Relaxed structures: LaFeO3

One point defect at a time was put into LaFeO3: Fe vacancy; La vacancy. The perfect cell has 30 atoms. Its lattice was held, and the atoms relaxed.

LaFeO3 (R-3c), spin-polarized, relaxed in PBE (VASP):
{"group": "R-3c", "cell": {"a": 5.622, "c": 13.475}, "sites": [["Fe", "6b", 0, 0, 0], ["La", "6a", 0, 0, 0.25], ["O", "18e", 0, 0.426, 0.75]]}

A neutral La vacancy in LaFeO3 (R-3c), 30-atom cell, spin-polarized, relaxed in PBE (VASP):
29
Lattice="-2.8553 1.5966 4.5728 2.8442 -4.85 0.0128 10.9263 6.4197 4.581" pbc="T T T"
O 1.554 -0.841 0.838
O 4.294 -1.134 1.139
La 2.73 1.604 1.145
O 2.866 -3.481 1.409
Fe 2.771 -1.628 2.299
Fe 5.545 3.258 2.325
O 8.099 0.131 3.119
O 2.694 0.157 3.146
La -0.061 -0.027 3.428
O 3.859 2.682 3.38
O 1.197 -2.146 3.518
La 5.547 0.003 3.463
O 6.54 2.371 3.698
O 1.098 2.481 3.696
Fe 2.713 1.603 4.591
Fe 8.307 1.624 4.619
Fe 10.866 6.384 4.556
O 4.212 0.613 5.437
O 6.899 0.385 5.625
O 6.885 5.574 5.586
La 10.815 3.098 5.671
La 5.549 3.269 5.78
O 9.868 5.41 5.803
O 8.212 3.1 5.888
O 2.577 2.988 6.007
Fe 8.048 4.738 6.828
O 8.278 6.691 7.799
O 6.696 4.158 8.022
O 9.519 4.181 8.357
